Relaxed structures: In12SnBi3

One point defect at a time was put into In12SnBi3: In vacancy (site 1 of 5); In vacancy (site 4 of 5); Sn-on-Bi antisite (site 1 of 2). The perfect cell has 32 atoms. Its lattice was held, and the atoms relaxed.

In12SnBi3 (P4/mmm), relaxed in PBEsol:
{"group": "P4/mmm", "cell": {"a": 4.555, "c": 20.81}, "sites": [["Bi", "1d", 0.5, 0.5, 0.5], ["Bi", "2h", 0.5, 0.5, 0.2472], ["In", "1a", 0, 0, 0], ["In", "1b", 0, 0, 0.5], ["In", "2g", 0, 0, 0.2451], ["In", "4i", 0, 0.5, 0.1196], ["In", "4i", 0, 0.5, 0.373], ["Sn", "1c", 0.5, 0.5, 0]]}

In12SnBi3 (P4/mmm), relaxed in r2SCAN (doubtful: it relaxed to a cell whose proportions differ from the given one's by over 8%):
{"group": "P4/mmm", "cell": {"a": 4.494, "c": 22.268}, "sites": [["Bi", "1d", 0.5, 0.5, 0.5], ["Bi", "2h", 0.5, 0.5, 0.2619], ["In", "1a", 0, 0, 0], ["In", "1b", 0, 0, 0.5], ["In", "2g", 0, 0, 0.2297], ["In", "4i", 0, 0.5, 0.1171], ["In", "4i", 0, 0.5, 0.3741], ["Sn", "1c", 0.5, 0.5, 0]]}

A neutral In vacancy (site 1 of 5) in In12SnBi3 (P4/mmm), 32-atom cell, relaxed in PBEsol:
{"group": "I4/mmm", "cell": {"a": 6.441, "c": 41.62}, "sites": [["Bi", "4d", 0, 0.5, 0.25], ["Bi", "8g", 0, 0.5, 0.1232], ["In", "2b", 0, 0, 0.5], ["In", "4e", 0, 0, 0.1186], ["In", "4e", 0, 0, 0.2493], ["In", "4e", 0, 0, 0.3832], ["In", "16m", 0.2452, 0.2452, 0.0562], ["In", "16m", 0.2492, 0.2492, 0.3145], ["Sn", "4c", 0, 0.5, 0]]}

A neutral In vacancy (site 1 of 5) in In12SnBi3 (P4/mmm), 32-atom cell, relaxed in r2SCAN (doubtful: it relaxed to a cell whose proportions differ from the given one's by over 8%):
{"group": "I4/mmm", "cell": {"a": 6.356, "c": 44.535}, "sites": [["Bi", "4d", 0, 0.5, 0.25], ["Bi", "8g", 0, 0.5, 0.1298], ["In", "2b", 0, 0, 0.5], ["In", "4e", 0, 0, 0.1128], ["In", "4e", 0, 0, 0.2453], ["In", "4e", 0, 0, 0.3907], ["In", "16m", 0.246, 0.246, 0.0544], ["In", "16m", 0.2475, 0.2475, 0.314], ["Sn", "4c", 0, 0.5, 0]]}

A neutral In vacancy (site 4 of 5) in In12SnBi3 (P4/mmm), 32-atom cell, relaxed in PBEsol:
31
Lattice="-4.5547 4.5547 0 -4.5547 -4.5547 0 4.5547 0 20.8099" pbc="T T T"
In -4.555 -4.519 0.145
Sn -6.765 -2.277 0.069
Sn -2.345 -2.277 0.069
In -4.555 -0.036 0.145
In -6.832 0 2.519
In -2.277 0 2.519
In -4.555 2.277 2.469
Bi -2.585 -2.277 4.981
In 0 -0.262 5.042
In -4.555 0.262 5.042
Bi -1.97 2.277 4.981
In -4.555 2.277 7.607
In -4.555 -2.277 7.727
In -6.832 0 7.656
In -2.277 0 7.656
In -4.555 -0.292 10.348
In 0 0.292 10.348
Bi -1.954 -2.277 10.382
Bi -2.6 2.277 10.382
In 0 2.277 12.925
In 0 -2.277 13.124
In -2.277 0 13.068
In 2.277 0 13.068
Bi -2.649 -2.277 15.677
Bi -1.905 2.277 15.677
In 0 -0.335 15.75
In -4.555 0.335 15.75
In 0 -2.277 18.359
In -2.277 0 18.389
In 2.277 0 18.389
In 0 2.277 18.547

A neutral In vacancy (site 4 of 5) in In12SnBi3 (P4/mmm), 32-atom cell, relaxed in r2SCAN (doubtful: it relaxed to a cell whose proportions differ from the given one's by over 8%):
31
Lattice="-4.4943 4.4943 0 -4.4943 -4.4943 0 4.4943 0 22.2677" pbc="T T T"
In -4.494 -0.003 0.254
In 0 0.003 0.254
In -6.742 0 2.602
In -2.247 0 2.602
In -4.494 2.247 2.675
Bi -2.474 -2.247 4.869
Bi -2.021 2.247 4.869
In 0 -0.28 5.706
In -4.494 0.28 5.706
In -4.494 -2.247 8.086
In -6.742 0 8.167
In -2.247 0 8.167
In -4.494 2.247 8.302
Bi -2.252 -2.247 10.586
Bi -2.243 2.247 10.586
In -4.494 -0.004 11.537
In 0 0.004 11.537
In 0 -2.247 13.962
In -2.247 0 13.995
In 2.247 0 13.995
In 0 2.247 13.994
Bi -2.232 -2.247 16.349
Bi -2.262 2.247 16.349
In -4.494 -0.053 17.349
In 0 0.053 17.349
In 0 -2.247 19.75
In -2.247 0 19.81
In 2.247 0 19.81
In 0 2.247 19.926
Sn -2.187 -2.247 22.215
Sn 2.187 -2.247 22.215

A neutral Sn-on-Bi antisite (site 1 of 2) in In12SnBi3 (P4/mmm), 32-atom cell, relaxed in PBEsol:
{"group": "I4/mmm", "cell": {"a": 6.441, "c": 41.62}, "sites": [["Bi", "2a", 0, 0, 0], ["Bi", "4e", 0, 0, 0.1255], ["Bi", "4e", 0, 0, 0.374], ["In", "4c", 0, 0.5, 0], ["In", "4d", 0, 0.5, 0.25], ["In", "8g", 0, 0.5, 0.1262], ["In", "16m", 0.2486, 0.2486, 0.4379], ["In", "16m", 0.2495, 0.2495, 0.1898], ["Sn", "2b", 0, 0, 0.5], ["Sn", "4e", 0, 0, 0.2501]]}

A neutral Sn-on-Bi antisite (site 1 of 2) in In12SnBi3 (P4/mmm), 32-atom cell, relaxed in r2SCAN (doubtful: it relaxed to a cell whose proportions differ from the given one's by over 8%):
{"group": "I4/mmm", "cell": {"a": 6.356, "c": 44.535}, "sites": [["Bi", "2a", 0, 0, 0], ["Bi", "4e", 0, 0, 0.1178], ["Bi", "4e", 0, 0, 0.3818], ["In", "4c", 0, 0.5, 0], ["In", "4d", 0, 0.5, 0.25], ["In", "8g", 0, 0.5, 0.1348], ["In", "16m", 0.2489, 0.2489, 0.4384], ["In", "16m", 0.25, 0.25, 0.1912], ["Sn", "2b", 0, 0, 0.5], ["Sn", "4e", 0, 0, 0.2498]]}
